Computed properties of TaWMo2P4 (Cm)

The starting structure is that of MoP (P-6m2), with 1/4 of the Mo replaced by W and 1/4 of the Mo replaced by Ta in one ordered arrangement.

VASP relaxed the cell in PBE, with PBE PAW potentials (P, Mo_sv, Ta_pv, W_sv), a 450 eV cutoff, Gaussian smearing of 0.1 eV. A copy was also relaxed with the machine-learned potential SevenNet-0.

Computing times, on virtual CPUs of a shared server
Method | k-points | One run
PBE (VASP) | 13×13×5 | 2.5 min on 4 CPUs
SevenNet-0 | n/a | under 1 s on 1 CPU
One run is the wall time to compute the 8-atom cell from scratch, at fixed geometry with those k-points, plus any analysis of its bands, orbitals and charges, which differs between methods.

The density of states is a broadened average over interpolated bands, and can be 20% or more from the value at the Fermi level itself. The formation energy's elemental references include orthorhombic P.

Method | Formation energy (eV/atom) | Volume per atom (Å³) | Bulk modulus (GPa) | Density of states at E_F (states/eV per atom)
PBE | −0.660 | 14.91 | n/a | 0.51
SevenNet-0 | −0.663 | 14.89 | 216 | n/a

It has no band gap in PBE, and the states at the Fermi level are mainly Mo d and W d.

At 0 K, SevenNet-0 finds no imaginary vibration in a supercell of 64 atoms.

The crystal is monoclinic, Cm (No. 8), with a = 8.600 Å, b = 3.256 Å, c = 8.597 Å, β = 97.7°. Its sites are P 2a (0.707, 0, 0.959), 2a (0.957, 0, 0.712), 2a (0.211, 0, 0.457), 2a (0.459, 0, 0.206); Mo 2a (0.249, 0, 0.752), 2a (0.750, 0, 0.247); Ta 2a (0.501, 0, 0.500); W 2a (0.000, 0, 0.000).